Relaxed structures: LaCN2F

In LaCN2F, a fraction x of the F atoms was replaced by Cl. Every composition used one cell of 10 atoms with 2 of these sites, and the atoms and the lattice relaxed.

LaCN2F (P21/m), relaxed in SCAN+rVV10 (VASP):
{"group": "P2_1/m", "cell": {"a": 5.362, "b": 3.968, "c": 6.435, "beta": 105.14}, "sites": [["C", "2e", 0.3397, 0.75, 0.8182], ["F", "2e", 0.1622, 0.25, 0.5293], ["La", "2e", 0.1848, 0.75, 0.2982], ["N", "2e", 0.1536, 0.75, 0.8957], ["N", "2e", 0.4853, 0.25, 0.2719]]}

La2C2N4ClF (Pm), relaxed in SCAN+rVV10 (VASP):
{"group": "Pm", "cell": {"a": 5.387, "b": 3.875, "c": 7.236, "beta": 95.99}, "sites": [["C", "1a", 0.6523, 0, 0.1467], ["C", "1b", 0.3714, 0.5, 0.855], ["Cl", "1b", 0.717, 0.5, 0.46], ["F", "1a", 0.1683, 0, 0.5063], ["La", "1a", 0.8756, 0, 0.7622], ["La", "1b", 0.1694, 0.5, 0.2628], ["N", "1a", 0.4314, 0, 0.1667], ["N", "1a", 0.8766, 0, 0.1245], ["N", "1b", 0.1463, 0.5, 0.8773], ["N", "1b", 0.5918, 0.5, 0.8384]]}
